Relaxed structures: V8Co

In V8Co, every V atom was replaced by Mo, Hf or W. Each began in the structure of V8Co, and the atoms and the lattice relaxed within its symmetry.

V8Co (I4/mmm), relaxed in PBEsol (VASP):
{"group": "I4/mmm", "cell": {"a": 8.722, "c": 2.96}, "sites": [["Co", "2a", 0, 0, 0], ["V", "8h", 0.165, 0.165, 0.5], ["V", "8i", 0, 0.3303, 0]]}

Mo8Co (I4/mmm), spin-polarized, relaxed in PBEsol (VASP):
{"group": "I4/mmm", "cell": {"a": 9.274, "c": 3.12}, "sites": [["Co", "2a", 0, 0, 0], ["Mo", "8h", 0.165, 0.165, 0.5], ["Mo", "8i", 0, 0.3297, 0]]}

Hf8Co (I4/mmm), unstable to distortion according to a learned potential, relaxed in PBEsol (VASP):
{"group": "I4/mmm", "cell": {"a": 10.592, "c": 3.177}, "sites": [["Co", "2a", 0, 0, 0], ["Hf", "8h", 0.1527, 0.1527, 0.5], ["Hf", "8i", 0, 0.3328, 0]]}

W8Co (I4/mmm), spin-polarized, relaxed in PBEsol (VASP):
{"group": "I4/mmm", "cell": {"a": 9.337, "c": 3.147}, "sites": [["Co", "2a", 0, 0, 0], ["W", "8h", 0.1641, 0.1641, 0.5], ["W", "8i", 0, 0.3304, 0]]}

W8Co (I4/mmm), held on the lattice of V8Co, spin-polarized, relaxed in r2SCAN (VASP):
{"group": "I4/mmm", "cell": {"a": 8.792, "c": 2.984}, "sites": [["Co", "2a", 0, 0, 0], ["W", "8h", 0.1628, 0.1628, 0.5], ["W", "8i", 0, 0.3307, 0]]}

W8Co (I4/mmm), held on the lattice of V8Co, spin-polarized, relaxed in PBEsol (VASP):
{"group": "I4/mmm", "cell": {"a": 8.722, "c": 2.959}, "sites": [["Co", "2a", 0, 0, 0], ["W", "8h", 0.1619, 0.1619, 0.5], ["W", "8i", 0, 0.3306, 0]]}
